Relaxed structures from a DFT study of Sb on Pb's site in Pb2ZrTiO6 (R3m)

They can include metastable forms and reference structures, such as a clean host or a free molecule. Learned potentials proposed many of the starting structures, and made any amorphous part.

A periodic cell (O36Pb11SbTi6Zr6, charge +1), relaxed in r2SCAN:
60
Lattice="5.7339 -6.621 -4.7477 -2.867 8.2762 -4.7477 5.7339 6.621 4.7477" pbc="T T T"
Sb 2.872 1.681 -9.132
O 4.148 2.411 -7.742
Ti 2.86 1.645 -6.132
O 5.737 -1.66 -5.305
O 4.293 0.816 -5.327
O 2.865 3.302 -5.319
O 1.441 5.814 -5.305
O 4.298 5.8 -5.3
O 7.154 5.765 -5.31
Pb 2.889 -1.673 -4.775
Pb 5.761 3.342 -4.779
Zr 5.745 0.019 -3.87
Zr 2.865 4.946 -3.884
Zr 8.602 4.917 -3.901
O 8.613 6.806 -3.003
O 7.312 9.009 -2.994
O 4.224 -0.883 -2.868
O 7.222 -0.906 -2.855
O 5.734 1.772 -2.874
O 1.331 4.114 -2.864
O 4.395 4.111 -2.863
O 2.871 6.702 -2.862
O 7.084 4.116 -2.848
O 1.506 9.028 -2.847
O 4.233 9.031 -2.842
Pb 5.77 -3.169 -2.472
Pb 2.837 1.622 -2.416
Pb 8.656 1.636 -2.433
Pb 0.102 6.538 -2.448
Pb 5.618 6.566 -2.445
Ti 2.861 -1.649 -1.492
Ti 8.621 -1.647 -1.489
Ti 0.004 3.282 -1.481
Ti 5.737 3.314 -1.508
Ti 2.867 8.28 -1.5
O 2.877 0.004 -0.574
O 8.573 0.004 -0.572
O 1.437 2.48 -0.562
O 4.3 2.474 -0.568
O 7.165 2.491 -0.556
O 10.029 2.483 -0.555
O 5.71 4.963 -0.56
O 1.444 7.425 -0.56
O 4.29 7.43 -0.557
O 7.17 7.433 -0.569
O 4.318 12.378 -0.564
O 2.86 9.921 -0.542
Pb 5.737 -0.048 -0.049
Pb 2.85 4.981 -0.048
Pb 5.708 9.951 -0.025
Zr 8.539 1.676 0.848
Zr 2.94 1.682 0.852
Zr 5.723 6.614 0.895
O 2.837 3.389 1.894
O 8.613 3.395 1.884
O 4.2 5.723 1.879
O 7.246 5.714 1.872
O 5.719 8.392 1.859
O 4.371 10.73 1.899
Pb 5.752 3.41 2.31

A periodic cell (O36Pb11SbTi6Zr6, charge -1), relaxed in r2SCAN:
60
Lattice="5.7339 -6.621 -4.7477 -2.867 8.2762 -4.7477 5.7339 6.621 4.7477" pbc="T T T"
Sb 2.907 1.59 -9.286
O 3.038 0.209 -7.685
O 4.431 2.56 -6.978
Ti 2.906 1.685 -6.126
O 5.622 -1.634 -5.36
O 7.017 5.547 -5.367
O 4.293 5.618 -5.36
O 1.452 5.769 -5.319
O 4.09 0.708 -5.057
O 2.627 3.2 -5.08
Pb 5.703 3.459 -5.002
Pb 2.973 -1.601 -4.825
Zr 8.561 5.007 -3.992
Zr 5.797 0.03 -3.903
Zr 2.875 4.979 -3.901
O 7.441 9.054 -3.019
O 4.336 -1.024 -2.888
O 7.207 -1.033 -2.885
O 1.226 4.251 -2.866
O 2.804 6.73 -2.872
O 1.55 9.137 -2.904
O 4.344 4.078 -2.814
O 7.145 4.087 -2.799
O 4.342 8.974 -2.775
O 5.677 1.67 -2.747
Pb 5.658 -3.13 -2.519
Pb 3.092 1.661 -2.498
Pb 8.654 1.919 -2.509
Pb 0.088 6.458 -2.505
Pb 5.655 6.67 -2.395
Ti 2.834 -1.701 -1.549
Ti 8.567 -1.595 -1.543
Ti 0.021 3.288 -1.539
Ti 5.759 3.333 -1.508
Ti 2.872 8.263 -1.506
O 3.131 0 -0.628
O 10.036 2.466 -0.596
O 1.474 2.63 -0.578
O 7.045 7.411 -0.643
O 1.373 7.467 -0.59
O 8.444 -0.084 -0.546
O 4.338 2.51 -0.519
O 7.184 2.482 -0.523
O 5.691 4.958 -0.519
O 4.24 7.398 -0.529
O 2.868 9.9 -0.545
O 4.365 12.492 -0.475
Pb 5.583 0.067 -0.112
Pb 2.935 4.785 -0.093
Pb 5.758 9.93 -0.09
Zr 2.603 1.471 0.847
Zr 8.582 1.634 0.832
Zr 5.746 6.592 0.929
O 2.929 3.314 1.769
O 5.737 8.413 1.84
O 8.66 3.342 1.916
O 4.207 5.668 1.889
O 7.348 5.8 1.88
O 4.261 10.671 1.855
Pb 5.355 3.143 2.076

A periodic cell (O36Pb11SbTi6Zr6, atomic moments summing to 0.6 μB), relaxed in r2SCAN:
60
Lattice="5.7339 -6.621 -4.7477 -2.867 8.2762 -4.7477 5.7339 6.621 4.7477" pbc="T T T"
O 4.351 2.481 -7.2
Ti 2.908 1.678 -6.134
O 5.644 -1.661 -5.329
O 7.073 5.627 -5.331
O 4.305 5.663 -5.338
O 1.442 5.777 -5.319
O 4.127 0.698 -5.145
O 2.679 3.221 -5.145
Pb 5.73 3.463 -4.891
Pb 2.988 -1.595 -4.813
Pb 0.038 3.297 -4.821
Sb 8.513 8.236 -4.516
Zr 8.594 4.94 -3.952
Zr 5.805 0.024 -3.893
Zr 2.868 4.973 -3.9
O 8.652 6.832 -3.019
O 7.39 9.058 -3.03
O 4.318 -0.976 -2.876
O 7.232 -0.995 -2.87
O 1.25 4.21 -2.859
O 2.774 6.728 -2.878
O 1.569 9.15 -2.911
O 5.651 1.701 -2.802
O 4.355 4.091 -2.84
O 7.098 4.072 -2.844
O 4.321 8.971 -2.785
Pb 5.643 -3.12 -2.51
Pb 3.064 1.621 -2.48
Pb 8.71 1.806 -2.483
Pb 0.113 6.478 -2.486
Pb 5.655 6.665 -2.419
Ti 2.808 -1.696 -1.527
Ti 8.574 -1.61 -1.524
Ti 0.034 3.28 -1.514
Ti 5.745 3.322 -1.512
Ti 2.871 8.262 -1.511
O 7.062 7.418 -0.652
O 3.056 -0.01 -0.577
O 10.048 2.423 -0.587
O 1.372 7.459 -0.602
O 2.849 9.904 -0.555
O 8.529 -0.062 -0.541
O 4.316 2.496 -0.54
O 7.169 2.47 -0.547
O 1.463 2.583 -0.544
O 5.678 4.946 -0.527
O 4.233 7.395 -0.534
O 4.337 12.445 -0.506
Pb 5.587 0.035 -0.104
Pb 2.964 4.841 -0.079
Zr 8.528 1.673 0.835
Zr 2.702 1.544 0.86
Zr 5.761 6.595 0.907
O 2.975 3.345 1.809
O 5.728 8.401 1.843
O 8.662 3.367 1.91
O 4.233 5.704 1.909
O 7.34 5.793 1.877
O 4.279 10.666 1.902
Pb 5.429 3.2 2.161

A periodic cell (O36Pb11SbTi6Zr6, charge +3), relaxed in r2SCAN:
60
Lattice="5.7339 -6.621 -4.7477 -2.867 8.2762 -4.7477 5.7339 6.621 4.7477" pbc="T T T"
O 4.068 2.451 -7.72
O 1.537 2.735 -7.559
Ti 2.904 1.688 -6.165
O 4.254 0.679 -5.393
O 7.127 5.499 -5.432
O 1.419 5.681 -5.31
O 5.888 -1.805 -5.183
O 3.016 3.253 -5.213
O 4.344 5.971 -5.224
Pb 2.919 -1.569 -4.806
Pb 5.786 3.339 -4.834
Sb 5.423 -6.048 -4.414
Zr 8.589 5.054 -3.964
Zr 5.834 -0.001 -3.851
Zr 2.839 4.902 -3.847
O 8.398 7.068 -3.403
O 4.312 -0.945 -2.858
O 5.589 1.78 -2.901
O 7.144 4.125 -2.864
O 2.668 6.696 -2.888
O 1.596 -0.745 -2.837
O 4.452 4.257 -2.828
O 4.228 8.944 -2.84
O 1.425 9.119 -2.759
O 7.379 -0.632 -2.688
O 1.459 3.899 -2.695
O -1.356 4.249 -2.721
Pb 8.656 1.715 -2.576
Pb 5.661 6.55 -2.552
Pb 5.684 -3.168 -2.471
Pb 2.909 1.507 -2.493
Pb 0.141 6.719 -2.498
Ti 8.654 -1.731 -1.563
Ti -0.068 3.379 -1.604
Ti 2.849 -1.666 -1.488
Ti 5.708 3.328 -1.546
Ti 2.889 8.291 -1.497
O 1.062 1.729 -0.611
O 7.111 2.355 -0.632
O 4.144 2.606 -0.578
O 4.232 7.281 -0.613
O 7.172 7.446 -0.642
O 4.317 12.362 -0.613
O 3.121 -0.077 -0.498
O 5.811 4.912 -0.531
O 1.402 7.476 -0.549
O 9.354 -0.055 -0.419
O 10.118 2.377 -0.419
O 3.038 9.832 -0.411
Pb 2.993 5.013 -0.159
Pb 5.615 9.915 -0.162
Pb 5.625 -0.165 -0.136
Zr 2.893 1.65 0.843
Zr 8.385 1.757 0.846
Zr 5.763 6.633 0.845
O 5.463 8.424 1.722
O 2.676 3.43 1.847
O 8.5 3.45 1.836
O 4.344 5.554 1.83
Pb 5.701 3.462 2.191

A periodic cell (O36Pb11SbTi6Zr6, charge +2, atomic moments summing to 0.8 μB), relaxed in r2SCAN:
60
Lattice="5.7339 -6.621 -4.7477 -2.867 8.2762 -4.7477 5.7339 6.621 4.7477" pbc="T T T"
O 4.166 2.189 -7.806
O 1.65 2.684 -7.701
Ti 2.878 1.67 -6.149
O 7.101 5.525 -5.398
O 5.857 -1.674 -5.284
O 4.216 0.71 -5.337
O 3.016 3.307 -5.313
O 1.386 5.73 -5.312
O 4.315 5.965 -5.24
Pb 2.972 -1.615 -4.823
Pb 5.758 3.314 -4.823
Sb 8.356 8.344 -4.398
Zr 8.596 4.925 -3.955
Zr 5.824 0.014 -3.856
Zr 2.859 4.954 -3.891
O 8.259 6.829 -3.088
O 4.334 -1.002 -2.893
O 1.633 -0.741 -2.885
O 5.529 1.751 -2.87
O 7.165 3.954 -2.871
O 4.444 4.226 -2.851
O 2.696 6.705 -2.864
O 4.306 8.903 -2.855
O 1.402 4 -2.843
O 1.534 9.171 -2.847
O 7.375 -0.691 -2.749
Pb 5.637 -3.193 -2.515
Pb 2.917 1.621 -2.483
Pb 8.692 1.773 -2.539
Pb 0.108 6.542 -2.47
Pb 5.611 6.59 -2.504
Ti 8.62 -1.718 -1.531
Ti 2.821 -1.625 -1.504
Ti 0.007 3.287 -1.494
Ti 5.722 3.321 -1.524
Ti 2.882 8.278 -1.52
O 3.101 0.026 -0.604
O 7.077 2.303 -0.589
O 9.932 2.624 -0.579
O 5.846 4.935 -0.56
O 4.208 7.294 -0.56
O 1.383 7.554 -0.551
O 7.109 7.566 -0.596
O 4.226 12.589 -0.55
O 1.277 2.286 -0.54
O 4.208 2.622 -0.546
O 3.039 9.887 -0.522
O 9.194 -0.107 -0.397
Pb 5.613 -0.05 -0.103
Pb 2.953 4.989 -0.097
Pb 5.716 9.938 -0.059
Zr 2.861 1.663 0.829
Zr 8.471 1.734 0.831
Zr 5.764 6.617 0.874
O 4.344 5.537 1.846
O 5.547 8.398 1.829
O 2.693 3.385 1.888
O 8.506 3.409 1.893
O 4.409 10.853 1.887
Pb 5.65 3.378 2.215

A periodic cell (O36Pb11SbTi6Zr6, charge +1), relaxed in r2SCAN:
60
Lattice="5.7339 -6.621 -4.7477 -2.867 8.2762 -4.7477 5.7339 6.621 4.7477" pbc="T T T"
O 4.26 2.407 -7.593
Ti 2.85 1.623 -6.234
O 5.569 -1.657 -5.271
O 4.283 0.812 -5.32
O 2.885 3.317 -5.323
O 4.379 5.72 -5.291
O 7.217 5.8 -5.332
O 1.496 5.866 -5.316
Pb 2.988 -1.575 -4.844
Pb 5.58 3.352 -4.833
Pb 2.935 8.212 -4.76
Zr 5.886 -0.053 -3.964
Zr 8.539 4.965 -3.884
Zr 2.829 4.919 -3.842
O 3.051 -3.164 -2.859
O 4.143 -0.606 -2.865
O 7.064 3.985 -2.858
O 4.386 4.111 -2.865
O 2.953 6.703 -2.866
O 8.634 6.702 -2.856
O 1.58 9.053 -2.898
O 7.279 9.068 -2.879
O 7.24 -0.945 -2.821
O 5.468 1.676 -2.842
O 1.254 4.184 -2.81
O 4.313 9.007 -2.817
Pb 8.812 1.741 -2.496
Pb -0.112 6.566 -2.498
Pb 5.588 6.76 -2.484
Pb 5.719 -3.385 -2.432
Sb 3.427 1.342 -2.338
Ti 2.843 -1.741 -1.515
Ti 8.587 -1.623 -1.496
Ti 0.088 3.268 -1.49
Ti 5.808 3.365 -1.52
Ti 2.866 8.307 -1.507
O 2.952 0.097 -0.696
O 4.237 2.375 -0.706
O 10.015 2.45 -0.58
O 7.163 7.41 -0.561
O 1.443 7.456 -0.552
O 2.909 9.933 -0.572
O 8.625 -0.037 -0.5
O 7.114 2.469 -0.514
O 5.611 4.897 -0.485
O 4.299 7.443 -0.539
O 4.4 12.406 -0.462
O 1.366 2.53 -0.427
Pb 3.048 4.952 -0.083
Pb 11.413 0.023 -0.041
Pb 5.646 9.932 -0.023
Zr 2.859 1.636 0.882
Zr 8.603 1.696 0.852
Zr 5.818 6.63 0.905
O 3.052 3.392 1.851
O 7.215 5.642 1.929
O 4.227 5.782 1.889
O 5.648 8.384 1.914
O 4.29 10.664 1.883
Pb 5.59 3.358 2.256

A periodic cell (O36Pb11SbTi6Zr6, charge -1), relaxed in r2SCAN:
60
Lattice="5.7339 -6.621 -4.7477 -2.867 8.2762 -4.7477 5.7339 6.621 4.7477" pbc="T T T"
O 4.194 2.516 -7.708
Ti 2.858 1.636 -6.276
O 4.382 0.903 -5.354
O 2.913 3.357 -5.377
O 5.775 -1.667 -5.262
O 4.303 5.835 -5.279
O 7.158 5.791 -5.331
O 1.462 5.87 -5.25
Pb 2.862 8.108 -4.756
Pb 5.789 3.305 -4.74
Zr 2.856 4.846 -3.852
Zr 8.6 5.027 -3.905
Zr 5.657 0.027 -3.837
O 4.106 -0.799 -2.875
O 7.244 -0.825 -2.859
O 1.313 3.981 -2.913
O 2.873 6.652 -2.874
O 8.659 6.771 -2.876
O 1.419 8.935 -2.861
O 4.174 9.045 -2.853
O 7.265 9.043 -2.861
O 3.048 -3.306 -2.798
O 5.871 1.804 -2.83
O 4.475 4.197 -2.825
O 7.128 4.172 -2.845
Pb 5.806 -3.421 -2.494
Pb 8.594 1.628 -2.501
Sb 2.487 1.391 -2.352
Pb 5.66 6.483 -2.444
Pb 0.022 6.682 -2.43
Ti 2.909 -1.785 -1.56
Ti 8.57 -1.66 -1.51
Ti 5.732 3.303 -1.469
Ti -0.089 3.372 -1.541
Ti 2.886 8.269 -1.474
O 1.434 2.342 -0.758
O 2.755 0.05 -0.727
O 8.592 0.017 -0.583
O 5.829 5.039 -0.585
O 4.302 7.391 -0.578
O 10.083 2.484 -0.481
O 7.267 2.632 -0.496
O 1.465 7.389 -0.535
O 7.216 7.472 -0.543
O 4.37 12.328 -0.535
O 2.882 9.841 -0.449
O 4.483 2.608 -0.308
Pb 0.01 0.086 -0.061
Pb 8.497 4.808 -0.143
Pb 5.598 9.941 -0.071
Pb 2.904 5.129 -0.035
Zr 2.928 1.692 0.825
Zr 8.591 1.596 0.884
Zr 5.884 6.696 0.953
O 7.122 5.295 1.835
O 5.307 8.471 1.822
O 2.754 3.399 1.881
O 4.267 5.681 1.855
O 4.368 10.86 1.965
Pb 5.679 3.454 2.176

A periodic cell (O36Pb11SbTi6Zr6, atomic moments summing to 0.6 μB), relaxed in r2SCAN:
60
Lattice="5.7339 -6.621 -4.7477 -2.867 8.2762 -4.7477 5.7339 6.621 4.7477" pbc="T T T"
O 4.194 2.499 -7.692
Ti 2.854 1.623 -6.26
O 2.906 3.346 -5.369
O 5.778 -1.676 -5.264
O 4.372 0.889 -5.347
O 4.306 5.84 -5.273
O 7.168 5.798 -5.332
O 1.448 5.858 -5.262
Pb 5.771 3.296 -4.757
Pb 2.875 8.141 -4.779
Zr 5.669 0.015 -3.85
Zr 2.855 4.864 -3.866
Zr 8.6 5.01 -3.898
O 4.112 -0.781 -2.866
O 7.247 -0.832 -2.856
O 1.33 4 -2.902
O 7.115 4.158 -2.858
O 2.893 6.66 -2.879
O 8.641 6.755 -2.866
O 4.185 9.042 -2.855
O 7.258 9.058 -2.854
O 5.856 1.789 -2.843
O 4.454 4.164 -2.842
O 1.44 8.932 -2.84
Pb 5.806 -3.44 -2.482
Pb 8.57 1.647 -2.472
Pb 5.643 6.469 -2.481
Pb 0.027 6.687 -2.427
Sb 2.566 1.424 -2.25
Ti 2.913 -1.771 -1.557
Ti 8.567 -1.653 -1.513
Ti 5.718 3.281 -1.483
Ti -0.078 3.361 -1.538
Ti 2.88 8.285 -1.487
O 2.805 0.079 -0.713
O 1.494 2.367 -0.746
O 8.594 0.02 -0.576
O 5.797 5.002 -0.581
O 4.294 7.381 -0.574
O 4.352 12.361 -0.55
O 10.1 2.477 -0.488
O 7.256 2.606 -0.525
O 1.471 7.385 -0.542
O 7.215 7.466 -0.515
O 2.887 9.858 -0.472
O 4.423 2.534 -0.402
Pb 8.491 4.869 -0.136
Pb 2.833 5.089 -0.073
Pb 5.661 9.932 -0.06
Pb -0.011 0.063 -0.045
Zr 8.584 1.608 0.882
Zr 2.93 1.685 0.877
Zr 5.776 6.66 0.872
O 4.239 5.67 1.841
O 2.754 3.401 1.893
O 8.713 3.374 1.914
O 7.13 5.48 1.865
O 5.466 8.409 1.855
O 4.377 10.785 1.942
Pb 5.708 3.506 2.237

A periodic cell (O36Pb11SbTi6Zr6, charge +3), relaxed in r2SCAN:
60
Lattice="5.7339 -6.621 -4.7477 -2.867 8.2762 -4.7477 5.7339 6.621 4.7477" pbc="T T T"
O 4.289 2.272 -7.664
Ti 2.908 1.699 -6.253
O 2.98 3.395 -5.459
O 5.937 -1.654 -5.35
O 4.199 0.727 -5.269
O 4.2 5.916 -5.285
O 1.257 5.702 -5.154
O 7.06 5.727 -5.217
Pb 0.204 3.192 -5.053
Pb 5.924 3.332 -4.806
Pb 8.487 8.152 -4.738
Zr 5.642 0.025 -3.854
Zr 3.051 4.894 -3.877
Zr 8.729 4.933 -3.921
O 1.731 -0.342 -2.998
O -1.058 4.179 -2.961
O 7.296 -0.749 -2.875
O 2.071 3.215 -2.948
O 7.346 3.94 -2.859
O 4.681 4.313 -2.883
O 4.234 8.922 -2.875
O 1.518 9.018 -2.9
O 7.233 9.174 -2.863
O 4.335 -1.088 -2.809
O 5.709 1.758 -2.824
O 2.7 6.553 -2.757
O 8.439 6.67 -2.844
Pb 5.901 6.633 -2.615
Pb 5.858 -3.287 -2.514
Pb 8.32 1.631 -2.534
Pb 0.096 6.772 -2.493
Sb 1.953 1.443 -2.173
Ti 2.959 -1.746 -1.553
Ti 8.634 -1.632 -1.498
Ti 5.64 3.269 -1.497
Ti -0.25 3.382 -1.459
Ti 2.859 8.262 -1.534
O 2.886 0.301 -0.844
O 7.086 7.652 -0.581
O 2.939 9.974 -0.645
O 4.192 12.69 -0.623
O 8.641 -0.006 -0.514
O 7.049 2.336 -0.546
O 1.323 2.395 -0.55
O 4.228 2.707 -0.491
O 9.863 2.733 -0.509
O 5.982 4.976 -0.503
O 4.221 7.465 -0.472
O 1.378 7.576 -0.528
Pb 8.503 5.126 -0.208
Pb 5.838 -0.038 -0.12
Pb 2.703 4.967 -0.108
Zr 5.556 6.556 0.723
Zr 2.912 1.691 0.916
Zr 8.539 1.683 0.857
O 2.668 3.4 1.924
O 8.316 3.467 1.937
O 4.313 5.592 1.951
O 5.772 8.258 2.078
Pb 5.753 3.319 2.264

A periodic cell (O36Pb11SbTi6Zr6, charge +2, atomic moments summing to 0.8 μB), relaxed in r2SCAN:
60
Lattice="5.7339 -6.621 -4.7477 -2.867 8.2762 -4.7477 5.7339 6.621 4.7477" pbc="T T T"
O 4.266 2.297 -7.648
Ti 2.904 1.689 -6.248
O 2.928 3.364 -5.386
O 5.944 -1.666 -5.333
O 4.229 0.733 -5.29
O 4.188 5.911 -5.32
O 1.262 5.725 -5.176
O 7.041 5.71 -5.231
Pb 0.247 3.266 -4.943
Pb 5.89 3.337 -4.81
Pb 8.54 8.194 -4.772
Zr 5.653 0.024 -3.861
Zr 2.995 4.939 -3.855
Zr 8.696 4.944 -3.913
O 7.306 -0.749 -2.893
O 1.677 -0.494 -2.945
O 1.65 3.632 -2.892
O 7.276 3.954 -2.879
O -1.15 4.139 -2.932
O 4.579 4.234 -2.862
O 1.5 9.024 -2.892
O 4.227 8.968 -2.886
O 7.23 9.124 -2.851
O 4.33 -1.068 -2.813
O 5.751 1.745 -2.823
O 2.727 6.627 -2.785
O 8.437 6.674 -2.847
Pb 5.925 6.663 -2.575
Pb 5.846 -3.272 -2.487
Pb 8.351 1.647 -2.521
Pb 0.116 6.789 -2.483
Sb 2.119 1.472 -2.301
Ti 2.927 -1.701 -1.539
Ti 8.625 -1.636 -1.5
Ti 5.659 3.273 -1.509
Ti -0.144 3.385 -1.515
Ti 2.884 8.278 -1.526
O 2.829 0.184 -0.774
O 1.414 2.361 -0.624
O 7.113 2.37 -0.566
O 7.112 7.601 -0.56
O 2.902 9.969 -0.633
O 4.183 12.619 -0.623
O 8.634 -0.014 -0.522
O 4.291 2.638 -0.47
O 9.996 2.636 -0.517
O 5.97 4.966 -0.532
O 4.227 7.446 -0.484
O 1.382 7.563 -0.544
Pb 5.829 0.003 -0.106
Pb 2.707 4.956 -0.104
Pb 8.507 5.07 -0.148
Zr 5.579 6.543 0.745
Zr 8.589 1.691 0.85
Zr 2.902 1.675 0.88
O 2.649 3.396 1.889
O 8.346 3.467 1.9
O 4.304 5.587 1.943
O 5.868 8.222 2.025
Pb 5.775 3.297 2.26

A periodic cell (O36Pb11SbTi6Zr6, charge +3), relaxed in r2SCAN:
60
Lattice="5.7339 -6.621 -4.7477 -2.867 8.2762 -4.7477 5.7339 6.621 4.7477" pbc="T T T"
O 3.868 2.5 -7.947
Ti 2.808 1.657 -6.072
O 4.258 0.764 -5.392
O 7.16 5.561 -5.416
O 1.436 5.777 -5.326
O 5.593 -1.835 -5.081
O 2.801 3.208 -5.122
O 4.399 5.794 -5.114
O 4.68 -4.565 -5.048
Pb 2.973 -1.569 -4.87
Pb 5.859 3.364 -4.907
Pb 0.019 3.425 -4.845
Sb 7.977 8.576 -4.224
Zr 8.59 4.929 -3.931
Zr 2.879 4.987 -3.893
Zr 5.8 0.01 -3.822
O 8.296 6.905 -3.193
O 5.678 1.809 -2.9
O 1.168 4.248 -2.864
O 6.9 4.282 -2.853
O 2.73 6.733 -2.852
O 4.198 -0.829 -2.816
O 3.999 9.156 -2.756
O 1.233 8.987 -2.687
Pb 5.493 -3.13 -2.616
O 7.209 -0.793 -2.605
Pb 8.776 1.776 -2.617
O 4.17 4.082 -2.616
O 7.021 9.161 -2.616
Pb 3.054 1.735 -2.511
Pb 5.663 6.458 -2.483
Pb 0.14 6.706 -2.527
Ti 8.56 -1.764 -1.54
Ti 2.776 -1.615 -1.483
Ti 0.139 3.34 -1.522
Ti 5.743 3.318 -1.51
Ti 2.832 8.248 -1.457
O 7.288 2.489 -0.662
O 1.629 2.598 -0.707
O 2.947 -0.067 -0.469
O 4.412 2.334 -0.461
O 5.646 4.895 -0.456
O 1.406 7.255 -0.544
O 7.205 7.3 -0.521
O 4.205 7.365 -0.511
O 4.361 12.22 -0.509
O 2.687 9.723 -0.256
O 9.05 -0.17 -0.221
Pb 2.986 5.045 -0.172
Pb 5.468 -0.062 -0.116
Zr 2.821 1.699 0.819
Zr 8.28 1.724 0.934
Zr 5.743 6.653 0.925
O 8.688 3.435 1.82
O 2.77 3.403 1.919
O 4.237 5.685 1.926
O 5.648 8.435 1.856
O 7.152 5.682 2.025
Pb 5.623 3.563 2.179
O 4.107 10.639 2.159

A periodic cell (O36Pb11SbTi6Zr6, charge +3), relaxed in r2SCAN:
60
Lattice="5.7339 -6.621 -4.7477 -2.867 8.2762 -4.7477 5.7339 6.621 4.7477" pbc="T T T"
O 1.761 2.738 -7.592
O 4.533 2.396 -7.187
Ti 2.975 1.747 -6.151
O 7.166 5.515 -5.434
O 4.212 0.52 -5.332
O 1.461 5.645 -5.286
O 4.396 5.852 -5.221
O 5.803 -1.925 -4.995
O 3.007 3.126 -4.984
Pb 2.86 -1.474 -4.901
Pb 5.699 3.421 -4.912
Zr 8.568 5.06 -4.026
Zr 5.814 -0.007 -3.882
Zr 2.808 4.988 -3.851
O 8.668 7.149 -3.583
O 3.012 -3.179 -2.915
O 5.577 1.794 -2.939
O 2.861 6.778 -2.895
O 1.601 -0.797 -2.788
O 4.426 4.249 -2.776
O 7.187 4.173 -2.761
O 1.645 9.202 -2.786
O 4.36 -0.854 -2.687
O 7.382 -0.64 -2.682
Pb 8.629 1.782 -2.709
Pb 5.56 -3.106 -2.625
Pb 3.069 1.749 -2.583
O -1.354 4.372 -2.647
Pb 5.555 6.667 -2.56
Pb -0.026 6.84 -2.588
O 4.444 9.043 -2.613
O 1.509 4.021 -2.533
Ti -0.084 3.459 -1.668
Ti 8.59 -1.721 -1.579
Ti 5.74 3.406 -1.561
Ti 2.859 -1.607 -1.501
Ti 2.85 8.309 -1.514
O 7.22 7.357 -0.694
O 4.405 12.21 -0.65
O 10.091 2.214 -0.553
O 7.075 2.356 -0.585
O 4.149 2.518 -0.596
O 1.415 7.459 -0.57
O 4.251 7.266 -0.547
O 5.742 4.867 -0.411
Pb 5.551 10.008 -0.405
O 3.137 -0.211 -0.271
O 1.084 1.576 -0.32
O 3.057 9.772 -0.261
O 9.173 -0.154 -0.243
Pb 5.558 -0.068 -0.209
Pb 3.034 5.055 -0.192
Sb 11.011 0.496 0.155
Zr 8.382 1.799 0.813
Zr 2.891 1.64 0.907
Zr 5.795 6.744 0.867
O 2.809 3.478 1.821
O 5.56 8.516 1.767
O 4.41 5.708 1.978
Pb 5.664 3.608 2.09

A periodic cell (O36Pb11SbTi6Zr6, charge +2, atomic moments summing to 0.8 μB), relaxed in r2SCAN:
60
Lattice="5.7339 -6.621 -4.7477 -2.867 8.2762 -4.7477 5.7339 6.621 4.7477" pbc="T T T"
O 3.116 0.287 -7.909
O 1.792 2.505 -7.896
O 4.319 2.51 -7.577
Ti 2.856 1.667 -6.192
O 4.245 0.745 -5.354
O 2.892 3.267 -5.279
O 7.119 5.712 -5.328
O 4.275 5.826 -5.311
O 5.714 -1.721 -5.241
O 1.33 5.817 -5.209
Pb 5.705 3.381 -4.809
Sb -2.408 8.537 -4.455
Zr 8.575 4.986 -3.975
Zr 5.7 0.014 -3.877
Zr 2.802 4.959 -3.898
O 5.665 1.785 -2.916
O 4.404 4.123 -2.92
O -1.256 4.297 -2.893
O 2.935 6.703 -2.876
O 7.188 -0.864 -2.849
O 4.148 -0.785 -2.761
O 7.154 4.095 -2.81
O 4.393 8.982 -2.808
O 1.637 9.115 -2.826
O 1.482 3.975 -2.685
Pb 5.973 -3.199 -2.558
Pb 2.903 1.809 -2.55
Pb 8.574 1.655 -2.538
Pb -0.029 6.539 -2.49
Pb 5.528 6.611 -2.522
Ti -0.1 3.316 -1.551
Ti 2.88 -1.689 -1.526
Ti 8.658 -1.623 -1.516
Ti 5.771 3.343 -1.536
Ti 2.845 8.286 -1.5
O 4.168 2.486 -0.676
O 9.838 2.602 -0.703
O 7.148 7.449 -0.652
O 4.29 12.26 -0.681
O 8.508 0.004 -0.58
O 4.266 7.322 -0.586
O 7.048 2.426 -0.505
O 5.695 4.925 -0.545
O 1.454 7.42 -0.548
O 1.082 2.164 -0.385
O 2.995 9.828 -0.421
O 2.46 -0.109 -0.335
Pb 5.969 -0.058 -0.104
Pb 8.596 4.973 -0.066
Pb 2.858 5.127 -0.126
Pb 5.572 9.978 -0.15
Zr 8.645 1.672 0.808
Zr 3.099 1.734 0.89
Zr 5.72 6.67 0.86
O 5.574 8.437 1.807
O 2.744 3.422 1.862
O 8.601 3.416 1.855
O 4.195 5.728 1.873
O 7.163 5.685 1.87
Pb 5.873 3.541 2.162

A periodic cell (O36Pb11SbTi6Zr6, charge +1), relaxed in r2SCAN:
60
Lattice="5.7339 -6.621 -4.7477 -2.867 8.2762 -4.7477 5.7339 6.621 4.7477" pbc="T T T"
Sb 2.886 1.709 -9.151
O 4.06 2.56 -7.751
Ti 2.83 1.67 -6.143
O 5.655 -1.642 -5.299
O 4.315 0.927 -5.337
O 2.742 3.318 -5.315
O 4.29 5.763 -5.313
O 1.418 5.909 -5.278
O 7.147 5.869 -5.288
Pb 5.775 3.373 -4.81
Zr 5.66 0.038 -3.883
Zr 8.595 4.945 -3.914
Zr 2.856 4.965 -3.897
O 8.736 6.836 -3.021
O 7.236 8.915 -3.006
O 7.12 -0.949 -2.877
O 5.878 1.792 -2.886
O 4.346 4.057 -2.864
O 1.28 4.222 -2.871
O 7.04 4.223 -2.858
O 2.96 6.725 -2.873
O 4.149 9.164 -2.855
O 4.117 -0.768 -2.846
O 1.412 8.954 -2.833
Pb 5.866 -3.174 -2.512
Pb 8.484 1.671 -2.467
Pb 0.099 6.581 -2.477
Pb 5.61 6.581 -2.468
Pb 2.673 1.622 -2.445
Ti 2.863 -1.628 -1.496
Ti 8.626 -1.625 -1.501
Ti -0.055 3.309 -1.486
Ti 5.679 3.341 -1.523
Ti 2.842 8.304 -1.511
O 2.665 0.015 -0.552
O 8.397 0.027 -0.581
O 4.341 2.421 -0.556
O 1.458 2.6 -0.57
O 7.195 2.6 -0.57
O 5.643 4.989 -0.572
O 1.475 7.355 -0.562
O 7.199 7.378 -0.57
O 4.315 7.534 -0.568
O 4.319 12.308 -0.592
O 10.066 2.429 -0.534
O 2.731 9.928 -0.531
Pb 5.785 -0.038 -0.078
Pb 2.723 5.007 -0.081
Pb 8.499 4.969 -0.05
Pb 5.71 9.979 -0.04
Zr 2.943 1.702 0.833
Zr 8.545 1.7 0.834
Zr 5.64 6.636 0.885
O 7.141 5.664 1.848
O 2.813 3.398 1.908
O 8.604 3.422 1.875
O 4.101 5.81 1.883
O 5.852 8.405 1.859
O 4.315 10.663 1.896
Pb 5.837 3.419 2.272
